Relaxed structures: Nb3Mo2CrN6

In Nb3Mo2CrN6, a fraction x of the N atoms was replaced by C. Every composition used one cell of 12 atoms with 6 of these sites, and the atoms and the lattice relaxed.

Nb3Mo2CrN6 (C2/m), not the ground state, relaxed in HSE06 (doubtful):
{"group": "C2/m", "cell": {"a": 12.298, "b": 2.845, "c": 7.492, "beta": 114.9}, "sites": [["Cr", "2c", 0, 0, 0.5], ["Mo", "4i", 0.1681, 0.5, 0.8336], ["N", "4i", 0.0222, 0.5, 0.3128], ["N", "4i", 0.1399, 0, 0.0265], ["N", "4i", 0.1911, 0, 0.6395], ["Nb", "2b", 0, 0.5, 0], ["Nb", "4i", 0.1636, 0, 0.3362]]}

Nb3Mo2CrC2N4 (Cm), relaxed in HSE06:
{"group": "Cm", "cell": {"a": 12.325, "b": 2.876, "c": 7.525, "beta": 114.44}, "sites": [["C", "2a", 0.1424, 0, 0.0276], ["C", "2a", 0.1917, 0, 0.6398], ["Cr", "2a", 0.0032, 0, 0.5044], ["Mo", "2a", 0.1642, 0.5, 0.8269], ["Mo", "2a", 0.3315, 0, 0.1688], ["N", "2a", 0.0245, 0.5, 0.3125], ["N", "2a", 0.3094, 0.5, 0.3626], ["N", "2a", 0.3589, 0.5, 0.9756], ["N", "2a", 0.4769, 0, 0.6844], ["Nb", "2a", 0.1627, 0, 0.3334], ["Nb", "2a", 0.3362, 0.5, 0.6639], ["Nb", "2a", 0.4985, 0, 0.0002]]}

Nb3Mo2CrC4N2 (C2/m), not the ground state, relaxed in HSE06 (doubtful):
{"group": "C2/m", "cell": {"a": 12.316, "b": 2.921, "c": 7.555, "beta": 113.84}, "sites": [["C", "4i", 0.1438, 0, 0.0268], ["C", "4i", 0.1899, 0, 0.6406], ["Cr", "2c", 0, 0, 0.5], ["Mo", "4i", 0.1653, 0.5, 0.8273], ["N", "4i", 0.0253, 0.5, 0.3143], ["Nb", "2b", 0, 0.5, 0], ["Nb", "4i", 0.1625, 0, 0.3338]]}

Nb3Mo2CrC6 (C2/m), spin-polarized, relaxed in HSE06:
{"group": "C2/m", "cell": {"a": 12.201, "b": 3.008, "c": 7.599, "beta": 111.6}, "sites": [["C", "4i", 0.0239, 0.5, 0.3109], ["C", "4i", 0.142, 0, 0.0313], ["C", "4i", 0.1908, 0, 0.6456], ["Cr", "2c", 0, 0, 0.5], ["Mo", "4i", 0.1691, 0.5, 0.8356], ["Nb", "2b", 0, 0.5, 0], ["Nb", "4i", 0.1635, 0, 0.3371]]}
